WMo3Te8 (Imm2)

The starting structure is that of MoTe2 (P6_3/mmc), with 1/4 of the Mo replaced by W in one ordered arrangement.

How was it computed?
The DFT code relaxed the cell in rVV10, with the DFT code's soft PAW datasets, plane waves to 420 eV, Gaussian smearing of 0.02 eV. That geometry also served for r2SCAN+rVV10.

Computing times, on virtual CPUs of a shared Intel Xeon (Granite Rapids) server
Method | k-points | One run
rVV10 | 8×8×8 | 2.8 min on 6 CPUs
r2SCAN+rVV10 | 8×8×8 | 5.6 min on 2 CPUs
One run is the wall time to compute the 12-atom cell from scratch, at fixed geometry with those k-points, plus any analysis of its bands, orbitals and charges, which differs between methods.

Spin-orbit coupling is left out of the properties listed below, though the crystal holds Te and W. The geometry comes from the rVV10 functional, which tends to make lattice constants too large, by up to about 3%.

Where are the atoms?
{"space_group": "Imm2 (No. 44)", "abc_angstrom": [3.599, 28.455, 6.233], "angles": [90, 90, 90], "sites": [["Mo", "4d", 0, 0.25, 0.6667], ["Mo", "2a", 0, 0, 0.3324], ["Te", "4d", 0, 0.4357, 0.667], ["Te", "4d", 0, 0.1859, 0.3333], ["Te", "4d", 0, 0.3141, 0.3334], ["Te", "4d", 0, 0.0641, 0.6662], ["W", "2b", 0, 0.5, 0.3343]]}

What is known of its stability?
At 0 K, rVV10 finds no imaginary vibration at the zone centre.

What does the calculation predict?
Band gap (eV): rVV10 gives 0.72, r2SCAN+rVV10 gives 0.85
Formation energy (eV/atom): rVV10 gives −0.129
Volume per atom (Å³): rVV10 gives 26.60
Bulk modulus (GPa): rVV10 gives 40
Harmonic-mean hole mass (m_e): rVV10 gives 1.44
Shear modulus (GPa): rVV10 gives 27
Highest TO phonon at Γ (cm⁻¹): rVV10 gives 271

In rVV10 the gap is indirect.